Relaxed structures: CuP2CrSe6

In CuP2CrSe6, every Cr atom was replaced by Mo or W. Each began in the structure of CuP2CrSe6, and the atoms and the lattice relaxed within its symmetry.

CuP2CrSe6 (C2), spin-polarized, unstable to distortion according to a learned potential, relaxed in r2SCAN+rVV10 (VASP):
{"group": "C2", "cell": {"a": 6.207, "b": 10.754, "c": 6.95, "beta": 106.87}, "sites": [["Cr", "2a", 0, 0.6622, 0], ["Cu", "2a", 0, 0.9998, 0], ["P", "4c", 0.0536, 0.3293, 0.165], ["Se", "4c", 0.2353, 0.8229, 0.2444], ["Se", "4c", 0.2387, 0.6606, 0.7551], ["Se", "4c", 0.2419, 0.5043, 0.246]]}

CuP2CrSe6 (C2), spin-polarized, unstable to distortion according to a learned potential, relaxed in rev-vdW-DF2 (VASP):
{"group": "C2", "cell": {"a": 6.221, "b": 10.783, "c": 6.883, "beta": 106.99}, "sites": [["Cr", "2a", 0, 0.6612, 0], ["Cu", "2a", 0, 0.0044, 0], ["P", "4c", 0.0538, 0.3289, 0.1681], ["Se", "4c", 0.2294, 0.8208, 0.2463], ["Se", "4c", 0.2324, 0.6584, 0.7518], ["Se", "4c", 0.2425, 0.5073, 0.2495]]}

CuP2MoSe6 (C2), spin-polarized, relaxed in rev-vdW-DF2 (VASP):
{"group": "C2", "cell": {"a": 6.272, "b": 10.979, "c": 6.866, "beta": 106.99}, "sites": [["Cu", "2a", 0, 0.0218, 0], ["Mo", "2a", 0, 0.658, 0], ["P", "4c", 0.0521, 0.3271, 0.1694], ["Se", "4c", 0.23, 0.8239, 0.2468], ["Se", "4c", 0.2386, 0.6573, 0.7443], ["Se", "4c", 0.2499, 0, 0.7483]]}

CuP2WSe6 (C2), relaxed in rev-vdW-DF2 (VASP) (doubtful: a missing or small moment may come from starting with too little spin, or none):
{"group": "C2", "cell": {"a": 6.347, "b": 11.272, "c": 6.538, "beta": 108.12}, "sites": [["Cu", "2a", 0, 0.0039, 0], ["P", "4c", 0.0549, 0.3274, 0.1791], ["Se", "4c", 0.2189, 0.828, 0.2369], ["Se", "4c", 0.2385, 0.653, 0.7492], ["Se", "4c", 0.2458, 0.5111, 0.2524], ["W", "2a", 0, 0.6533, 0]]}
